Relaxed structures: In2AlSb3

In In2AlSb3, every Sb atom was replaced by N, P, As or Bi. Each began in the structure of In2AlSb3, and the atoms and the lattice relaxed within its symmetry.

In2AlSb3 (Cm), relaxed in vdW-DF3-opt1 (Quantum ESPRESSO):
{"group": "Cm", "cell": {"a": 6.455, "b": 5.773, "c": 8.572, "beta": 103.11}, "sites": [["Al", "2a", 0.1035, 0, 0.6013], ["In", "2a", 0.2449, 0.5, 0.2549], ["In", "2a", 0.42, 0, 0.9074], ["Sb", "2a", 0.1845, 0.5, 0.6494], ["Sb", "2a", 0.3045, 0, 0.3417], ["Sb", "2a", 0.4925, 0.5, 0.9954]]}

In2AlSb3 (Cm), relaxed in rev-vdW-DF2 (VASP):
{"group": "Cm", "cell": {"a": 6.491, "b": 5.812, "c": 8.633, "beta": 103.21}, "sites": [["Al", "2a", 0.1038, 0, 0.6013], ["In", "2a", 0.2455, 0.5, 0.2553], ["In", "2a", 0.4196, 0, 0.9069], ["Sb", "2a", 0.1849, 0.5, 0.6492], ["Sb", "2a", 0.3042, 0, 0.3419], ["Sb", "2a", 0.4919, 0.5, 0.9954]]}

In2AlSb3 (Cm), relaxed in HSE12s (our DFT code):
{"group": "Cm", "cell": {"a": 6.381, "b": 5.796, "c": 8.548, "beta": 101.57}, "sites": [["Al", "2a", 0.112, 0, 0.6063], ["In", "2a", 0.2495, 0.5, 0.2631], ["In", "2a", 0.4247, 0, 0.9112], ["Sb", "2a", 0.1848, 0.5, 0.6461], ["Sb", "2a", 0.296, 0, 0.3338], ["Sb", "2a", 0.483, 0.5, 0.9896]]}

In2AlSb3 (Cm), relaxed in HSE06 (our DFT code):
{"group": "Cm", "cell": {"a": 6.399, "b": 5.79, "c": 8.556, "beta": 101.85}, "sites": [["Al", "2a", 0.1095, 0, 0.6048], ["In", "2a", 0.2491, 0.5, 0.2613], ["In", "2a", 0.4232, 0, 0.91], ["Sb", "2a", 0.1847, 0.5, 0.6467], ["Sb", "2a", 0.2985, 0, 0.3361], ["Sb", "2a", 0.485, 0.5, 0.9911]]}

In2AlSb3 (Cm), relaxed in LDA (CP2K):
{"group": "Cm", "cell": {"a": 6.389, "b": 5.697, "c": 8.465, "beta": 102.7}, "sites": [["Al", "2a", 0.1034, 0, 0.6011], ["In", "2a", 0.244, 0.5, 0.2549], ["In", "2a", 0.42, 0, 0.9077], ["Sb", "2a", 0.184, 0.5, 0.6499], ["Sb", "2a", 0.3053, 0, 0.3408], ["Sb", "2a", 0.4934, 0.5, 0.9955]]}

In2AlN3 (Fmm2), unstable to distortion according to a learned potential, relaxed in PBEsol (our DFT code):
{"group": "Fmm2", "cell": {"a": 4.454, "b": 13.176, "c": 4.714}, "sites": [["Al", "4a", 0, 0, 0.7119], ["In", "8c", 0, 0.1633, 0.238], ["N", "4a", 0, 0, 0.2993], ["N", "8c", 0, 0.1555, 0.7563]]}

In2AlP3 (Cm), relaxed in PBEsol (our DFT code):
{"group": "Cm", "cell": {"a": 5.361, "b": 5.176, "c": 8.865, "beta": 100.86}, "sites": [["Al", "2a", 0.0332, 0, 0.6265], ["In", "2a", 0.1144, 0.5, 0.9459], ["In", "2a", 0.1924, 0.5, 0.2795], ["P", "2a", 0.0607, 0.5, 0.6026], ["P", "2a", 0.099, 0, 0.8995], ["P", "2a", 0.2503, 0, 0.396]]}

In2AlP3 (Cm), relaxed in HSE06 (our DFT code):
{"group": "Cm", "cell": {"a": 5.446, "b": 5.18, "c": 8.934, "beta": 99.75}, "sites": [["Al", "2a", 0.0286, 0, 0.6259], ["In", "2a", 0.1077, 0.5, 0.9455], ["In", "2a", 0.1895, 0.5, 0.2789], ["P", "2a", 0.069, 0.5, 0.6007], ["P", "2a", 0.0937, 0, 0.8943], ["P", "2a", 0.2613, 0, 0.4047]]}

In2AlP3 (Cm), relaxed in LDA (CP2K):
{"group": "Cm", "cell": {"a": 5.32, "b": 5.138, "c": 8.827, "beta": 100.55}, "sites": [["Al", "2a", 0.0309, 0, 0.6262], ["In", "2a", 0.1173, 0.5, 0.9494], ["In", "2a", 0.1953, 0.5, 0.2798], ["P", "2a", 0.0571, 0.5, 0.6018], ["P", "2a", 0.1005, 0, 0.8985], ["P", "2a", 0.2488, 0, 0.3943]]}

In2AlAs3 (Cm), relaxed in vdW-DF3-opt1 (Quantum ESPRESSO):
{"group": "Cm", "cell": {"a": 5.593, "b": 5.592, "c": 8.528, "beta": 90.11}, "sites": [["Al", "2a", 0.288, 0, 0.6046], ["As", "2a", 0.2829, 0.5, 0.6431], ["As", "2a", 0.2872, 0.5, 0.941], ["As", "2a", 0.302, 0, 0.3034], ["In", "2a", 0.2874, 0, 0.9648], ["In", "2a", 0.3024, 0.5, 0.2931]]}

In2AlAs3 (Cm), relaxed in rev-vdW-DF2 (VASP):
{"group": "Cm", "cell": {"a": 5.625, "b": 5.621, "c": 8.577, "beta": 90.18}, "sites": [["Al", "2a", 0.2861, 0, 0.6043], ["As", "2a", 0.2782, 0.5, 0.6437], ["As", "2a", 0.2859, 0.5, 0.9404], ["As", "2a", 0.3065, 0, 0.3041], ["In", "2a", 0.2862, 0, 0.9646], ["In", "2a", 0.307, 0.5, 0.2929]]}

In2AlAs3 (Cm), relaxed in HSE12s (our DFT code):
{"group": "Cm", "cell": {"a": 5.693, "b": 5.581, "c": 8.419, "beta": 91.76}, "sites": [["Al", "2a", 0.308, 0, 0.6053], ["As", "2a", 0.26, 0.5, 0.6472], ["As", "2a", 0.279, 0.5, 0.9371], ["As", "2a", 0.3111, 0, 0.302], ["In", "2a", 0.2755, 0, 0.9593], ["In", "2a", 0.3165, 0.5, 0.2991]]}

In2AlAs3 (Cm), relaxed in HSE06 (our DFT code):
{"group": "Cm", "cell": {"a": 5.7, "b": 5.584, "c": 8.422, "beta": 91.52}, "sites": [["Al", "2a", 0.3093, 0, 0.6055], ["As", "2a", 0.2623, 0.5, 0.6473], ["As", "2a", 0.2703, 0.5, 0.9379], ["As", "2a", 0.3177, 0, 0.302], ["In", "2a", 0.2673, 0, 0.9587], ["In", "2a", 0.3231, 0.5, 0.2986]]}

In2AlBi3 (Cm), relaxed in PBEsol (our DFT code):
{"group": "Cm", "cell": {"a": 6.476, "b": 5.998, "c": 8.818, "beta": 102.5}, "sites": [["Al", "2a", 0.1233, 0, 0.6201], ["Bi", "2a", 0.1764, 0.5, 0.6358], ["Bi", "2a", 0.2815, 0, 0.3327], ["Bi", "2a", 0.4793, 0.5, 0.9828], ["In", "2a", 0.2501, 0.5, 0.2634], ["In", "2a", 0.4393, 0, 0.9152]]}

In2AlBi3 (Cm), relaxed in r2SCAN (our DFT code):
{"group": "Cm", "cell": {"a": 6.564, "b": 6.015, "c": 8.977, "beta": 102.64}, "sites": [["Al", "2a", 0.1261, 0, 0.6146], ["Bi", "2a", 0.1918, 0.5, 0.641], ["Bi", "2a", 0.2859, 0, 0.3365], ["Bi", "2a", 0.475, 0.5, 0.99], ["In", "2a", 0.245, 0.5, 0.2607], ["In", "2a", 0.4263, 0, 0.9073]]}

In2AlBi3 (Cm), relaxed in HSE06 (our DFT code):
{"group": "Cm", "cell": {"a": 6.543, "b": 6.024, "c": 8.823, "beta": 101.57}, "sites": [["Al", "2a", 0.1234, 0, 0.6181], ["Bi", "2a", 0.1826, 0.5, 0.6367], ["Bi", "2a", 0.2867, 0, 0.333], ["Bi", "2a", 0.4751, 0.5, 0.9855], ["In", "2a", 0.2504, 0.5, 0.265], ["In", "2a", 0.4319, 0, 0.9117]]}

In2AlBi3 (Cm), relaxed in LDA (CP2K):
{"group": "Cm", "cell": {"a": 6.439, "b": 5.927, "c": 8.77, "beta": 102.03}, "sites": [["Al", "2a", 0.1248, 0, 0.6189], ["Bi", "2a", 0.183, 0.5, 0.6381], ["Bi", "2a", 0.2836, 0, 0.3342], ["Bi", "2a", 0.4798, 0.5, 0.9861], ["In", "2a", 0.2439, 0.5, 0.2602], ["In", "2a", 0.4349, 0, 0.9125]]}

In2AlBi3 (Cm), held on the lattice of In2AlSb3, relaxed in PBEsol (our DFT code):
{"group": "Cm", "cell": {"a": 6.424, "b": 5.744, "c": 8.487, "beta": 103.12}, "sites": [["Al", "2a", 0.1105, 0, 0.6125], ["Bi", "2a", 0.1806, 0.5, 0.6432], ["Bi", "2a", 0.2968, 0, 0.3393], ["Bi", "2a", 0.4922, 0.5, 0.9916], ["In", "2a", 0.2411, 0.5, 0.2537], ["In", "2a", 0.4288, 0, 0.9098]]}

In2AlBi3 (Cm), held on the lattice of In2AlSb3, relaxed in r2SCAN (our DFT code):
{"group": "Cm", "cell": {"a": 6.454, "b": 5.768, "c": 8.635, "beta": 101.8}, "sites": [["Al", "2a", 0.1194, 0, 0.6183], ["Bi", "2a", 0.1882, 0.5, 0.6419], ["Bi", "2a", 0.2919, 0, 0.3403], ["Bi", "2a", 0.4901, 0.5, 0.9929], ["In", "2a", 0.2323, 0.5, 0.25], ["In", "2a", 0.4281, 0, 0.9066]]}

In2AlBi3 (Cm), held on the lattice of In2AlSb3, relaxed in HSE06 (our DFT code):
{"group": "Cm", "cell": {"a": 6.378, "b": 5.806, "c": 8.552, "beta": 101.64}, "sites": [["Al", "2a", 0.1205, 0, 0.6214], ["Bi", "2a", 0.1785, 0.5, 0.6359], ["Bi", "2a", 0.2862, 0, 0.3341], ["Bi", "2a", 0.4828, 0.5, 0.9854], ["In", "2a", 0.2453, 0.5, 0.2595], ["In", "2a", 0.4368, 0, 0.9137]]}

In2AlBi3 (Cm), held on the lattice of In2AlSb3, relaxed in LDA (CP2K):
{"group": "Cm", "cell": {"a": 6.391, "b": 5.695, "c": 8.464, "beta": 102.72}, "sites": [["Al", "2a", 0.1117, 0, 0.6119], ["Bi", "2a", 0.1841, 0.5, 0.6447], ["Bi", "2a", 0.2978, 0, 0.3404], ["Bi", "2a", 0.493, 0.5, 0.9936], ["In", "2a", 0.237, 0.5, 0.2513], ["In", "2a", 0.4265, 0, 0.9082]]}
